Relaxed structures: NbSe2

In a sheet of NbSe2, every Se atom was replaced by O, S or Te. Each began in the structure of NbSe2, and the atoms and the in-plane lattice relaxed within its symmetry.

A sheet of NbTe2, relaxed in PBEsol (VASP):
3
Lattice="3.6171 0 0 -1.8085 3.1325 0 0 0 16.6649" pbc="T T F"
Te 0 2.088 6.488
Nb 1.809 1.044 8.332
Te 0 2.088 10.177
